Crystal record: Li2MgI4 (Cmmm)

This crystal was derived from Li2MgBr4 (Cmmm) by replacing Br by I.

How was it computed?
Structure relaxed by HSE06 in the program VASP. Also run on that structure: rSCAN (GPAW). Relaxed separately: r2SCAN (VASP) and the machine-learned potential PET-OMat-S.

Computing times, on virtual CPUs of a shared AMD EPYC server
Method | k-points | One run
HSE06 (VASP) | 3×3×4 | not given
r2SCAN (VASP) | 4×4×7 | not given
rSCAN (GPAW) | 4×4×7 | 3.3 min on 2 CPUs
TM (VASP) | 4×4×7 | not given
RS-DDH (VASP) | 3×3×4 | not given
PET-OMat-S | n/a | under 1 s on 1 CPU
One run is the wall time to compute the 7-atom cell from scratch, at fixed geometry with those k-points, plus any analysis of its bands, orbitals and charges, which differs between methods. One run of RS-DDH (VASP) leaves out the run for its permittivity. Semilocal runs correct the energies, forces and stresses of HSE06 (VASP) for a coarse k-mesh, and a single run's time leaves them out.

Spin-orbit coupling is left out of the properties listed below, though the crystal holds I. The formation energy's elemental references include the I2 molecule. The HSE06 k-mesh is coarse, which can put its gap about 0.05 eV off.

Where are the atoms?
data_Li2MgI4
_symmetry_space_group_name_H-M 'Cmmm'
_symmetry_Int_Tables_number 65
_cell_length_a 8.549
_cell_length_b 12.009
_cell_length_c 4.202
_cell_angle_alpha 90
_cell_angle_beta 90
_cell_angle_gamma 90
loop_
_atom_site_label
_atom_site_fract_x
_atom_site_fract_y
_atom_site_fract_z
Li1 0.25 0.25 0
Mg1 0 0.5 0.5
I1 0.2618 0 0
I2 0 0.2573 0.5

Li has 6 I at 3.00 Å; Mg has 6 I at 2.92 to 2.93 Å.

What does the calculation predict?
Property | Method and value
Band gap (eV) | HSE06 gives 4.41, r2SCAN gives 3.99, rSCAN gives 4.02
Formation energy (eV/atom) | HSE06 gives −1.339, r2SCAN gives −1.451, PET-OMat-S gives −1.254
Volume per atom (Å³) | HSE06 gives 30.81, r2SCAN gives 30.79, PET-OMat-S gives 31.35
Bulk modulus (GPa) | PET-OMat-S gives 15
Harmonic-mean electron mass (m_e) | HSE06 gives 0.448, r2SCAN gives 0.454, rSCAN gives 0.451
Harmonic-mean hole mass (m_e) | HSE06 gives 0.74

In HSE06 the gap is indirect; the valence edge is mainly I p. Local-orbital LDA in the program SIESTA disagrees on the volume per atom, giving 28.41 Å³.

What is known of its stability?
At 0 K, PBEsol in the program VASP finds no imaginary vibration at the zone centre.